Relaxed structures: Sc6FeSb2

In Sc6FeSb2, a fraction x of the Sc atoms was replaced by Hf. Every composition used one cell of 9 atoms with 6 of these sites, and the atoms and the lattice relaxed.

Sc6FeSb2 (P-62m), relaxed in SCAN (VASP):
{"group": "P-62m", "cell": {"a": 7.608, "c": 3.89}, "sites": [["Fe", "1b", 0, 0, 0.5], ["Sb", "2c", "1/3", "2/3", 0], ["Sc", "3f", 0, 0.2319, 0], ["Sc", "3g", 0, 0.6134, 0.5]]}

Sc6FeSb2 (P-62m), relaxed in PBE (SIESTA):
{"group": "P-62m", "cell": {"a": 7.667, "c": 3.889}, "sites": [["Fe", "1b", 0, 0, 0.5], ["Sb", "2c", "1/3", "2/3", 0], ["Sc", "3f", 0, 0.2309, 0], ["Sc", "3g", 0, 0.6117, 0.5]]}

HfSc5FeSb2 (Amm2), relaxed in SCAN (VASP):
{"group": "Amm2", "cell": {"a": 3.797, "b": 13.219, "c": 7.626}, "sites": [["Fe", "2b", 0.5, 0, 0.9644], ["Hf", "2b", 0.5, 0, 0.6253], ["Sb", "4d", 0, 0.163, 0.5028], ["Sc", "2a", 0, 0, 0.2303], ["Sc", "4d", 0, 0.1197, 0.8863], ["Sc", "4e", 0.5, 0.1986, 0.2009]]}

HfSc5FeSb2 (Amm2), relaxed in PBE (SIESTA):
{"group": "Amm2", "cell": {"a": 3.833, "b": 13.244, "c": 7.693}, "sites": [["Fe", "2b", 0.5, 0, 0.9806], ["Hf", "2b", 0.5, 0, 0.6246], ["Sb", "4d", 0, 0.1638, 0.501], ["Sc", "2a", 0, 0, 0.2297], ["Sc", "4d", 0, 0.1184, 0.8845], ["Sc", "4e", 0.5, 0.1957, 0.197]]}

Hf4Sc2FeSb2 (Amm2), relaxed in SCAN (VASP):
{"group": "Amm2", "cell": {"a": 3.631, "b": 13.092, "c": 7.716}, "sites": [["Fe", "2b", 0.5, 0, 0.9674], ["Hf", "2a", 0, 0, 0.7556], ["Hf", "2b", 0.5, 0, 0.4091], ["Hf", "4e", 0.5, 0.1876, 0.808], ["Sb", "4d", 0, 0.1704, 0.4999], ["Sc", "4d", 0, 0.1156, 0.1261]]}

Hf4Sc2FeSb2 (Amm2), relaxed in PBE (SIESTA):
{"group": "Amm2", "cell": {"a": 3.685, "b": 13.253, "c": 7.769}, "sites": [["Fe", "2b", 0.5, 0, 0.9763], ["Hf", "2a", 0, 0, 0.7569], ["Hf", "2b", 0.5, 0, 0.4037], ["Hf", "4e", 0.5, 0.1888, 0.8077], ["Sb", "4d", 0, 0.1701, 0.4991], ["Sc", "4d", 0, 0.1159, 0.1248]]}

Hf5ScFeSb2 (Amm2), relaxed in PBE (GPAW):
{"group": "Amm2", "cell": {"a": 3.643, "b": 13.531, "c": 7.645}, "sites": [["Fe", "2b", 0.5, 0, 0.0319], ["Hf", "2b", 0.5, 0, 0.3794], ["Hf", "4d", 0, 0.1227, 0.112], ["Hf", "4e", 0.5, 0.1999, 0.8017], ["Sb", "4d", 0, 0.164, 0.4991], ["Sc", "2a", 0, 0, 0.7631]]}

Hf5ScFeSb2 (Amm2), relaxed in SCAN (VASP):
{"group": "Amm2", "cell": {"a": 3.598, "b": 13.453, "c": 7.539}, "sites": [["Fe", "2b", 0.5, 0, 0.0449], ["Hf", "2b", 0.5, 0, 0.3781], ["Hf", "4d", 0, 0.1221, 0.1087], ["Hf", "4e", 0.5, 0.2014, 0.8003], ["Sb", "4d", 0, 0.1643, 0.4979], ["Sc", "2a", 0, 0, 0.7631]]}

Hf6FeSb2 (P-62m), relaxed in PBEsol (Quantum ESPRESSO):
{"group": "P-62m", "cell": {"a": 7.671, "c": 3.521}, "sites": [["Fe", "1b", 0, 0, 0.5], ["Hf", "3f", 0, 0.2401, 0], ["Hf", "3g", 0, 0.6057, 0.5], ["Sb", "2c", "1/3", "2/3", 0]]}

Hf6FeSb2 (P-62m), relaxed in PBE (GPAW):
{"group": "P-62m", "cell": {"a": 7.762, "c": 3.574}, "sites": [["Fe", "1b", 0, 0, 0.5], ["Hf", "3f", 0, 0.2405, 0], ["Hf", "3g", 0, 0.6058, 0.5], ["Sb", "2c", "1/3", "2/3", 0]]}

Hf6FeSb2 (P-62m), relaxed in SCAN (VASP):
{"group": "P-62m", "cell": {"a": 7.678, "c": 3.512}, "sites": [["Fe", "1b", 0, 0, 0.5], ["Hf", "3f", 0, 0.2389, 0], ["Hf", "3g", 0, 0.6051, 0.5], ["Sb", "2c", "1/3", "2/3", 0]]}
